Crystal record: Ge5Si9 (R3m)

The starting structure is that of Si (Fd-3m), with 5/14 of the Si replaced by Ge in one ordered arrangement.

How was it computed?
Quantum ESPRESSO relaxed the cell in PBEsol, with GBRV 1.5 ultrasoft PBEsol pseudopotentials, cutoffs of 40 Ry for the orbitals and 320 Ry for the density, and Gaussian smearing of 0.02 eV. A copy was also relaxed with the machine-learned potential MACE-MPA-0.

Computing times, on virtual CPUs of a shared server
Method | k-points | One run
PBEsol (Quantum ESPRESSO) | 7×7×7 | 2.1 min on 8 CPUs
MACE-MPA-0 | n/a | under 1 s on 1 CPU
One run is the wall time to compute the 14-atom cell from scratch, at fixed geometry with those k-points, plus any analysis of its bands, orbitals and charges, which differs between methods.

In PBEsol, the conduction edge lies off the points of symmetry and was only roughly located, which at times puts the electron mass 10% or more off.

Where are the atoms?
The crystal is trigonal (R3m). Its primitive cell in fractional coordinates:
a, b, c = 3.896, 3.896, 22.359 Å; α, β, γ = 90°, 85°, 60°
Si 0.2854 0.3573 0.0718
Si 0.8562 0.0719 0.2157
Si 0.0707 0.4646 0.3939
Si 0.4267 0.7866 0.3599
Si 0.0003 0.4998 0.4995
Si 0.2148 0.8926 0.6779
Si 0.5708 0.2146 0.6438
Si 0.7881 0.6059 0.8178
Si 0.1441 0.9279 0.7838
Ge 0.928 0.036 0.108
Ge 0.4987 0.7506 0.2519
Ge 0.6428 0.1786 0.5359
Ge 0.357 0.3215 0.9645
Ge 0.7163 0.6418 0.9255

What is known of its stability?
At 0 K, MACE-MPA-0 finds no imaginary vibration in a supercell of 56 atoms.

What does the calculation predict?
Band gap (eV): PBEsol gives 0.30
Formation energy (eV/atom): PBEsol gives 0.016, MACE-MPA-0 gives 0.014
Volume per atom (Å³): PBEsol gives 20.89, MACE-MPA-0 gives 21.36
Bulk modulus (GPa): MACE-MPA-0 gives 80
Harmonic-mean electron mass (m_e): PBEsol gives 0.270

In PBEsol the gap is indirect; the valence edge is mainly Ge p and Si p; the conduction edge is mainly Si p and Si s.